Relaxed structures: MnAl2O4

In MnAl2O4, every Al atom was replaced by Cr, Ga or In. Each began in the structure of MnAl2O4, and the atoms and the lattice relaxed within its symmetry.

MnAl2O4 (Fd-3m), spin-polarized, relaxed in r2SCAN (GPAW):
{"group": "Fd-3m", "origin": 2, "cell": {"a": 8.222}, "sites": [["Al", "16c", 0, 0, 0], ["Mn", "8b", 0.125, 0.125, 0.625], ["O", "32e", 0.0165, 0.0165, 0.2335]]}

MnCr2O4 (F-43m), spin-polarized, relaxed in PBEsol (VASP):
{"group": "F-43m", "cell": {"a": 8.368}, "sites": [["Cr", "16e", 0.1254, 0.1254, 0.6254], ["Mn", "4a", 0, 0, 0], ["Mn", "4c", 0.25, 0.25, 0.25], ["O", "16e", 0.1117, 0.1117, 0.3883], ["O", "16e", 0.138, 0.138, 0.862]]}

MnGa2O4 (Fd-3m), spin-polarized, relaxed in r2SCAN (GPAW):
{"group": "Fd-3m", "origin": 2, "cell": {"a": 8.478}, "sites": [["Ga", "16d", 0, 0, 0.5], ["Mn", "8a", 0.125, 0.125, 0.125], ["O", "32e", 0.0136, 0.0136, 0.7364]]}

MnIn2O4 (Fd-3m), spin-polarized, relaxed in PBEsol (VASP):
{"group": "Fd-3m", "origin": 2, "cell": {"a": 9.013}, "sites": [["In", "16c", 0, 0, 0], ["Mn", "8b", 0.125, 0.125, 0.625], ["O", "32e", 0.0072, 0.0072, 0.2428]]}

MnCr2O4 (F-43m), held on the lattice of MnAl2O4, spin-polarized, relaxed in PBEsol (VASP):
{"group": "F-43m", "cell": {"a": 8.184}, "sites": [["Cr", "16e", 0.1255, 0.1255, 0.3745], ["Mn", "4a", 0, 0, 0], ["Mn", "4d", 0.25, 0.25, 0.75], ["O", "16e", 0.1126, 0.1126, 0.6126], ["O", "16e", 0.1368, 0.1368, 0.1368]]}
